Relaxed structures: C8H28F6N2O4V2

Hydrostatic pressure was applied to C8H28F6N2O4V2. The atoms and the lattice relaxed at each pressure.

C8H28F6N2O4V2 (P-1), spin-polarized, relaxed in r2SCAN+D3(BJ) (our DFT code):
{"group": "P-1", "cell": {"a": 6.893, "b": 8.008, "c": 8.934, "alpha": 65.75, "beta": 83.14, "gamma": 71.65}, "sites": [["C", "2i", 0.1966, 0.1414, 0.1028], ["C", "2i", 0.2556, 0.4044, 0.1436], ["C", "2i", 0.2584, 0.1072, 0.3795], ["C", "2i", 0.464, 0.8869, 0.8181], ["F", "2i", 0.151, 0.3476, 0.6851], ["F", "2i", 0.4737, 0.3656, 0.4755], ["F", "2i", 0.4761, 0.6869, 0.2172], ["H", "2i", 0.0345, 0.1948, 0.1238], ["H", "2i", 0.041, 0.6639, 0.3836], ["H", "2i", 0.093, 0.457, 0.1638], ["H", "2i", 0.0935, 0.1565, 0.3899], ["H", "2i", 0.2332, 0.2085, 0.9741], ["H", "2i", 0.2452, 0.9867, 0.1434], ["H", "2i", 0.2623, 0.6924, 0.3293], ["H", "2i", 0.29, 0.4632, 0.0135], ["H", "2i", 0.3123, 0.9521, 0.4223], ["H", "2i", 0.3327, 0.158, 0.446], ["H", "2i", 0.3443, 0.438, 0.2141], ["H", "2i", 0.3834, 0.8443, 0.7488], ["H", "2i", 0.4255, 0.042, 0.7731], ["H", "2i", 0.4309, 0.825, 0.9482], ["N", "2i", 0.3115, 0.1914, 0.2021], ["O", "2i", 0.1588, 0.6884, 0.4158], ["O", "2i", 0.2116, 0.6412, 0.7379], ["V", "2i", 0.3152, 0.5141, 0.634]]}

C8H28F6N2O4V2 (P-1), spin-polarized, relaxed in rVV10 (our DFT code):
{"group": "P-1", "cell": {"a": 6.933, "b": 8.035, "c": 8.987, "alpha": 65.84, "beta": 83.47, "gamma": 71.38}, "sites": [["C", "2i", 0.1941, 0.1403, 0.1028], ["C", "2i", 0.252, 0.4066, 0.1422], ["C", "2i", 0.2607, 0.107, 0.3797], ["C", "2i", 0.4636, 0.8863, 0.8205], ["F", "2i", 0.1527, 0.3455, 0.6899], ["F", "2i", 0.4698, 0.6872, 0.2152], ["F", "2i", 0.4737, 0.3627, 0.4763], ["H", "2i", 0.032, 0.1921, 0.1258], ["H", "2i", 0.0365, 0.6659, 0.3835], ["H", "2i", 0.0897, 0.4591, 0.1642], ["H", "2i", 0.0954, 0.1548, 0.3909], ["H", "2i", 0.2266, 0.2087, 0.9736], ["H", "2i", 0.2456, 0.9848, 0.1427], ["H", "2i", 0.2578, 0.6952, 0.329], ["H", "2i", 0.2829, 0.4661, 0.0117], ["H", "2i", 0.3176, 0.9511, 0.4231], ["H", "2i", 0.3345, 0.1598, 0.4451], ["H", "2i", 0.3423, 0.4414, 0.2111], ["H", "2i", 0.3819, 0.8422, 0.7527], ["H", "2i", 0.4226, 0.0424, 0.7746], ["H", "2i", 0.4332, 0.8246, 0.951], ["N", "2i", 0.3108, 0.1917, 0.2012], ["O", "2i", 0.1547, 0.6911, 0.4164], ["O", "2i", 0.2118, 0.6446, 0.7395], ["V", "2i", 0.3158, 0.5156, 0.6355]]}

C8H28F6N2O4V2 (P-1), spin-polarized, relaxed in optB88-vdW (VASP):
{"group": "P-1", "cell": {"a": 6.888, "b": 8.01, "c": 8.955, "alpha": 65.61, "beta": 83.14, "gamma": 71.91}, "sites": [["C", "2i", 0.1942, 0.1402, 0.1021], ["C", "2i", 0.2556, 0.4046, 0.1431], ["C", "2i", 0.2559, 0.1054, 0.381], ["C", "2i", 0.4635, 0.8891, 0.8172], ["F", "2i", 0.1489, 0.3458, 0.6904], ["F", "2i", 0.4719, 0.363, 0.4775], ["F", "2i", 0.4734, 0.6867, 0.2152], ["H", "2i", 0.0311, 0.1931, 0.1235], ["H", "2i", 0.0381, 0.6655, 0.3832], ["H", "2i", 0.0898, 0.1527, 0.3912], ["H", "2i", 0.0921, 0.4581, 0.1627], ["H", "2i", 0.231, 0.2086, 0.9729], ["H", "2i", 0.2427, 0.9847, 0.1422], ["H", "2i", 0.2626, 0.6946, 0.3282], ["H", "2i", 0.2914, 0.4637, 0.0126], ["H", "2i", 0.3117, 0.9494, 0.4249], ["H", "2i", 0.3287, 0.1586, 0.4473], ["H", "2i", 0.3448, 0.4382, 0.2142], ["H", "2i", 0.3823, 0.8471, 0.747], ["H", "2i", 0.4259, 0.045, 0.7723], ["H", "2i", 0.4291, 0.8262, 0.9478], ["N", "2i", 0.3103, 0.19, 0.2024], ["O", "2i", 0.158, 0.6895, 0.4162], ["O", "2i", 0.2118, 0.6451, 0.7396], ["V", "2i", 0.315, 0.5154, 0.6346]]}

C8H28F6N2O4V2 (P-1), at 0.5 GPa, spin-polarized, relaxed in r2SCAN+D3(BJ) (our DFT code):
{"group": "P-1", "cell": {"a": 6.857, "b": 7.938, "c": 8.803, "alpha": 65.86, "beta": 83.09, "gamma": 71.95}, "sites": [["C", "2i", 0.1948, 0.1375, 0.1026], ["C", "2i", 0.2527, 0.1042, 0.3838], ["C", "2i", 0.2563, 0.4014, 0.1446], ["C", "2i", 0.4653, 0.8932, 0.8136], ["F", "2i", 0.1492, 0.3476, 0.6887], ["F", "2i", 0.4728, 0.3633, 0.4775], ["F", "2i", 0.4776, 0.6843, 0.2132], ["H", "2i", 0.0319, 0.1921, 0.1225], ["H", "2i", 0.0408, 0.6641, 0.381], ["H", "2i", 0.0871, 0.1538, 0.3929], ["H", "2i", 0.0926, 0.456, 0.1617], ["H", "2i", 0.234, 0.2043, 0.9726], ["H", "2i", 0.2416, 0.9818, 0.1436], ["H", "2i", 0.2642, 0.6914, 0.3261], ["H", "2i", 0.2957, 0.4591, 0.0136], ["H", "2i", 0.306, 0.9481, 0.4278], ["H", "2i", 0.3262, 0.1561, 0.4515], ["H", "2i", 0.3433, 0.4349, 0.218], ["H", "2i", 0.3851, 0.8507, 0.7423], ["H", "2i", 0.4289, 0.0491, 0.768], ["H", "2i", 0.4291, 0.8316, 0.945], ["N", "2i", 0.3094, 0.1872, 0.2045], ["O", "2i", 0.1598, 0.6885, 0.4137], ["O", "2i", 0.2109, 0.6465, 0.7384], ["V", "2i", 0.3144, 0.5162, 0.6348]]}

C8H28F6N2O4V2 (P-1), at 0.5 GPa, spin-polarized, relaxed in rVV10 (our DFT code):
{"group": "P-1", "cell": {"a": 6.882, "b": 7.967, "c": 8.887, "alpha": 66.08, "beta": 83.83, "gamma": 71.5}, "sites": [["C", "2i", 0.1886, 0.1379, 0.1019], ["C", "2i", 0.2499, 0.4048, 0.1425], ["C", "2i", 0.257, 0.1043, 0.3819], ["C", "2i", 0.4659, 0.8916, 0.8189], ["F", "2i", 0.1515, 0.3475, 0.693], ["F", "2i", 0.4676, 0.6858, 0.2129], ["F", "2i", 0.4713, 0.3614, 0.4776], ["H", "2i", 0.0256, 0.1904, 0.1249], ["H", "2i", 0.0344, 0.6669, 0.3826], ["H", "2i", 0.0865, 0.459, 0.1634], ["H", "2i", 0.0906, 0.1518, 0.3928], ["H", "2i", 0.2209, 0.2069, 0.9716], ["H", "2i", 0.2397, 0.9815, 0.1414], ["H", "2i", 0.2565, 0.6964, 0.3275], ["H", "2i", 0.2822, 0.4641, 0.0112], ["H", "2i", 0.3149, 0.9474, 0.4261], ["H", "2i", 0.3309, 0.1584, 0.448], ["H", "2i", 0.341, 0.4391, 0.213], ["H", "2i", 0.3828, 0.8486, 0.7494], ["H", "2i", 0.4263, 0.0484, 0.7736], ["H", "2i", 0.4349, 0.8291, 0.9503], ["N", "2i", 0.3072, 0.1886, 0.202], ["O", "2i", 0.1532, 0.6934, 0.4155], ["O", "2i", 0.2144, 0.6498, 0.7402], ["V", "2i", 0.3165, 0.5181, 0.6362]]}

C8H28F6N2O4V2 (P-1), at 1 GPa, spin-polarized, relaxed in r2SCAN+D3(BJ) (our DFT code) (doubtful: two programs disagree under rVV10):
{"group": "P-1", "cell": {"a": 6.815, "b": 7.872, "c": 8.716, "alpha": 66.02, "beta": 83.03, "gamma": 72.16}, "sites": [["C", "2i", 0.1932, 0.1342, 0.1025], ["C", "2i", 0.2497, 0.1028, 0.3861], ["C", "2i", 0.2568, 0.4, 0.1442], ["C", "2i", 0.4656, 0.8972, 0.8118], ["F", "2i", 0.1474, 0.3479, 0.692], ["F", "2i", 0.4716, 0.3614, 0.4789], ["F", "2i", 0.4781, 0.6822, 0.2108], ["H", "2i", 0.0295, 0.1896, 0.1222], ["H", "2i", 0.0397, 0.6645, 0.3799], ["H", "2i", 0.0832, 0.152, 0.395], ["H", "2i", 0.0921, 0.4561, 0.1596], ["H", "2i", 0.2339, 0.2006, 0.9716], ["H", "2i", 0.2391, 0.9777, 0.1441], ["H", "2i", 0.2648, 0.6912, 0.3248], ["H", "2i", 0.2993, 0.4567, 0.0127], ["H", "2i", 0.3032, 0.9458, 0.4314], ["H", "2i", 0.3227, 0.1565, 0.4541], ["H", "2i", 0.343, 0.4342, 0.2191], ["H", "2i", 0.3851, 0.8542, 0.7397], ["H", "2i", 0.4277, 0.8361, 0.9441], ["H", "2i", 0.4304, 0.054, 0.7656], ["N", "2i", 0.3082, 0.1847, 0.2055], ["O", "2i", 0.1595, 0.6892, 0.4131], ["O", "2i", 0.2108, 0.6508, 0.7392], ["V", "2i", 0.3138, 0.5181, 0.6356]]}

C8H28F6N2O4V2 (P-1), at 1 GPa, spin-polarized, relaxed in rVV10 (our DFT code) (doubtful: two programs disagree under rVV10):
{"group": "P-1", "cell": {"a": 6.819, "b": 7.923, "c": 8.858, "alpha": 65.83, "beta": 83.93, "gamma": 71.49}, "sites": [["C", "2i", 0.1851, 0.1379, 0.1013], ["C", "2i", 0.2494, 0.4056, 0.1409], ["C", "2i", 0.2561, 0.1033, 0.3825], ["C", "2i", 0.4653, 0.8941, 0.819], ["F", "2i", 0.1497, 0.3487, 0.6958], ["F", "2i", 0.4653, 0.6865, 0.2116], ["F", "2i", 0.4684, 0.3608, 0.4789], ["H", "2i", 0.0209, 0.1907, 0.1247], ["H", "2i", 0.032, 0.6687, 0.3823], ["H", "2i", 0.0846, 0.461, 0.1613], ["H", "2i", 0.0882, 0.1505, 0.3934], ["H", "2i", 0.2168, 0.208, 0.9703], ["H", "2i", 0.2365, 0.9805, 0.1409], ["H", "2i", 0.2552, 0.6991, 0.3268], ["H", "2i", 0.2821, 0.4652, 0.009], ["H", "2i", 0.3154, 0.9453, 0.4279], ["H", "2i", 0.3304, 0.1584, 0.4481], ["H", "2i", 0.3417, 0.4397, 0.2116], ["H", "2i", 0.3804, 0.8521, 0.749], ["H", "2i", 0.4264, 0.0519, 0.7734], ["H", "2i", 0.434, 0.8307, 0.951], ["N", "2i", 0.3061, 0.1879, 0.2016], ["O", "2i", 0.1512, 0.6967, 0.4152], ["O", "2i", 0.2163, 0.6531, 0.7398], ["V", "2i", 0.3169, 0.5197, 0.6364]]}

C8H28F6N2O4V2 (P-1), at 2 GPa, spin-polarized, relaxed in r2SCAN+D3(BJ) (our DFT code):
{"group": "P-1", "cell": {"a": 6.747, "b": 7.769, "c": 8.513, "alpha": 67.38, "beta": 84.97, "gamma": 72.0}, "sites": [["C", "2i", 0.1767, 0.1282, 0.0987], ["C", "2i", 0.2437, 0.3958, 0.1439], ["C", "2i", 0.2446, 0.0985, 0.3876], ["C", "2i", 0.4752, 0.9054, 0.8124], ["F", "2i", 0.1514, 0.3538, 0.6935], ["F", "2i", 0.4668, 0.6789, 0.2079], ["F", "2i", 0.4679, 0.3599, 0.4794], ["H", "2i", 0.012, 0.1829, 0.12], ["H", "2i", 0.0342, 0.6652, 0.3786], ["H", "2i", 0.0766, 0.1454, 0.3964], ["H", "2i", 0.078, 0.4539, 0.1592], ["H", "2i", 0.211, 0.1967, 0.9661], ["H", "2i", 0.2263, 0.9707, 0.1376], ["H", "2i", 0.2583, 0.693, 0.3226], ["H", "2i", 0.283, 0.4519, 0.011], ["H", "2i", 0.3042, 0.9405, 0.4337], ["H", "2i", 0.3178, 0.1561, 0.4565], ["H", "2i", 0.3337, 0.4302, 0.2207], ["H", "2i", 0.3908, 0.8638, 0.737], ["H", "2i", 0.439, 0.0631, 0.768], ["H", "2i", 0.4407, 0.8432, 0.9458], ["N", "2i", 0.2969, 0.179, 0.2047], ["O", "2i", 0.1549, 0.6932, 0.4119], ["O", "2i", 0.22, 0.6599, 0.7416], ["V", "2i", 0.3186, 0.5232, 0.6366]]}

C8H28F6N2O4V2 (P-1), at 2 GPa, spin-polarized, relaxed in rVV10 (our DFT code):
{"group": "P-1", "cell": {"a": 6.777, "b": 7.819, "c": 8.658, "alpha": 66.55, "beta": 84.22, "gamma": 71.74}, "sites": [["C", "2i", 0.1817, 0.132, 0.0997], ["C", "2i", 0.247, 0.4019, 0.1425], ["C", "2i", 0.2491, 0.1001, 0.3872], ["C", "2i", 0.4683, 0.9009, 0.8144], ["F", "2i", 0.1489, 0.3497, 0.6979], ["F", "2i", 0.4655, 0.6831, 0.2073], ["F", "2i", 0.4674, 0.3584, 0.4795], ["H", "2i", 0.0164, 0.1854, 0.1223], ["H", "2i", 0.0312, 0.6695, 0.3798], ["H", "2i", 0.0803, 0.1468, 0.3968], ["H", "2i", 0.081, 0.4594, 0.1603], ["H", "2i", 0.2153, 0.2023, 0.9671], ["H", "2i", 0.2331, 0.9737, 0.1385], ["H", "2i", 0.2563, 0.6987, 0.3237], ["H", "2i", 0.2839, 0.4601, 0.0093], ["H", "2i", 0.3091, 0.9412, 0.4335], ["H", "2i", 0.3221, 0.1574, 0.4548], ["H", "2i", 0.338, 0.4367, 0.2165], ["H", "2i", 0.3842, 0.8586, 0.7411], ["H", "2i", 0.4307, 0.0597, 0.7691], ["H", "2i", 0.434, 0.8379, 0.9478], ["N", "2i", 0.3019, 0.1829, 0.2039], ["O", "2i", 0.1517, 0.6977, 0.4135], ["O", "2i", 0.2163, 0.6592, 0.7424], ["V", "2i", 0.3167, 0.5224, 0.6377]]}

C8H28F6N2O4V2 (P-1), at 2 GPa, spin-polarized, relaxed in optB88-vdW (VASP) (doubtful: it relaxed to a cell whose proportions differ from the given one's by over 8%):
{"group": "P-1", "cell": {"a": 6.86, "b": 7.752, "c": 7.975, "alpha": 107.23, "beta": 90.29, "gamma": 107.13}, "sites": [["C", "2i", 0.1383, 0.8976, 0.0863], ["C", "2i", 0.2093, 0.628, 0.147], ["C", "2i", 0.2235, 0.9121, 0.392], ["C", "2i", 0.488, 0.9212, 0.1858], ["F", "2i", 0.1753, 0.6448, 0.7019], ["F", "2i", 0.4369, 0.3381, 0.1955], ["F", "2i", 0.4708, 0.646, 0.4776], ["H", "2i", 0.0232, 0.1598, 0.8949], ["H", "2i", 0.025, 0.3464, 0.3769], ["H", "2i", 0.0469, 0.5704, 0.1601], ["H", "2i", 0.0582, 0.8642, 0.3992], ["H", "2i", 0.1665, 0.8375, 0.9497], ["H", "2i", 0.1874, 0.0524, 0.1247], ["H", "2i", 0.2446, 0.5775, 0.0113], ["H", "2i", 0.2451, 0.323, 0.3162], ["H", "2i", 0.283, 0.0668, 0.4354], ["H", "2i", 0.3016, 0.8519, 0.4689], ["H", "2i", 0.3026, 0.5922, 0.234], ["H", "2i", 0.4251, 0.1228, 0.7285], ["H", "2i", 0.4723, 0.9243, 0.7762], ["H", "2i", 0.4853, 0.1407, 0.9508], ["N", "2i", 0.264, 0.8404, 0.2028], ["O", "2i", 0.1521, 0.3212, 0.4124], ["O", "2i", 0.2428, 0.3303, 0.7601], ["V", "2i", 0.3342, 0.4731, 0.6458]]}
